Computed properties of Pb2Hg3SeTe4 (I4mm)

This crystal was built from Pb2Zn3SeTe4 (I4mm; itself made from ZnTe by substitution) by replacing Zn by Hg.

Method
VASP relaxed the cell in r2SCAN, with PBE PAW potentials (Se, Te, Hg, Pb_d), a 450 eV cutoff, Gaussian smearing of 0.1 eV. That geometry also served for the hybrid HSE06 (VASP). A copy was also relaxed with PBEsol (VASP).

Computing times, on virtual CPUs of a shared Intel Xeon server
Method | k-points | One run
r2SCAN (VASP) | 8×8×8 | 4.8 min on 16 CPUs
PBEsol (VASP) | 8×8×8 | 4.1 min on 2 CPUs
HSE06 (VASP) | 8×8×8 | 3.3 h on 16 CPUs
One run is the wall time to compute the 10-atom cell from scratch, at fixed geometry with those k-points, plus any analysis of its bands, orbitals and charges, which differs between methods. HSE06 (VASP) takes its exact exchange from every second k-point along each axis.

A machine-learned potential finds that this structure, once disturbed, distorts and gains at least 56 meV per atom. HSE06 tends to make a metal's bands too wide and its moments too large, so a GGA is often nearer to measurement. The density of states is a broadened average over interpolated bands, and can be 20% or more from the value at the Fermi level itself.

Properties
Property | Method and value
Formation energy (eV/atom) | r2SCAN gives −0.203, PBEsol gives −0.147
Volume per atom (Å³) | r2SCAN gives 30.43, PBEsol gives 29.02
Density of states at E_F (states/eV per atom) | r2SCAN gives 0.36, HSE06 gives 0.27, PBEsol gives 0.37

It has no band gap in r2SCAN. It has none in HSE06 either.

Stability
At 0 K, the machine-learned potential MACE-MPA-0 finds it unstable, with imaginary vibration at the zone centre (down to 44i cm⁻¹).

Structure
The crystal is tetragonal (I4mm). Its primitive cell in POSCAR format:
Pb2Hg3SeTe4
1.0
0 -4.4719 0
-4.4719 0 0
2.236 -2.236 -15.2163
Hg Se Te Pb
3 1 4 2
Direct
0.3953 0.6047 0.2093
0.7999 0.2001 0.4003
0.5981 0.4019 0.8038
0.3044 0.6956 0.3913
0.8921 0.1079 0.2157
0.7064 0.2936 0.5873
0.1017 0.8983 0.7967
0.4936 0.5064 0.0128
0.9987 0.0013 0.0027
0.2099 0.7901 0.5802